Magnetic moments of Hf2Ti2Ni4Si7 (I4/mmm)

The starting structure is that of Ti4Ni4Si7 (I4/mmm), with the Ti on one of its sites replaced by Hf.

VASP relaxed the atoms and the lattice in PBE, with PBE PAW potentials (Si, Ti_pv, Ni_pv, Hf_pv), a 520 eV cutoff, Gaussian smearing of 0.1 eV and 6×6×6 k-points along the computed cell's own vectors. The spins are collinear and spin–orbit coupling is left out, so no moment has an orbital part. An atom's moment is the part within a sphere round it, so the atoms' moments needn't add up to the cell's.

Computing times, on virtual CPUs of a shared server
Method | k-points | Work | Runs | Total CPU time
PBE (VASP) | 6×6×6 | 1 cell of 30 atoms, relaxed | 4 | 11 h
A total includes any relaxation, mostly from another method's geometry, and further runs for band edges, spin states, other properties or references, whose cells and meshes can differ.

The PBE formation energy is against the pure elements, each relaxed by the same method, and has no fitted corrections. In a test on known compounds, such values lay typically 0.05 eV per atom from measured enthalpies, and over 0.18 in one case of ten. It doesn't show whether the crystal is stable against other compounds.

The crystal is tetragonal, I4/mmm (No. 139), with a = 12.743 Å, c = 5.027 Å. These and the sites are of the conventional cell, and the computed one has 30 atoms.

Element | Site | Position | Spin moment in PBE (μB)
Si | 4e | 0, 0, 0.2410 | 0.00
Si | 8i | 0, 0.2895, 0 | 0.00
Si | 8h | 0.2900, 0.2900, 0 | 0.00
Si | 8j | 0.0912, 1/2, 0 | 0.00
Ti | 8h | 0.1356, 0.1356, 0 | 0.00
Ni | 16k | 0.1473, 0.3527, 1/4 | 0.00
Hf | 8j | 0, 0.1919, 1/2 | 0.00

Property | Method and value
Net spin moment of the 30-atom cell | PBE gives 0.00 μB
Formation energy | PBE gives −0.723 eV/atom
Volume | PBE gives 13.60 Å³ per atom

In PBE the state given has no atom with a moment of 0.1 μB or more, and no gap or one of under 0.1 eV. Its spins started with sizes of 1.5 μB on Ni. The crystal was first relaxed from a start with parallel spins, and two other patterns of signs were then tried at that geometry. Both ended with much the same moments as the first. An order that wasn't tried may lie lower. The relaxation kept the symmetry of the atoms and their starting spins. Any distortions of under 0.02 Å were then averaged out.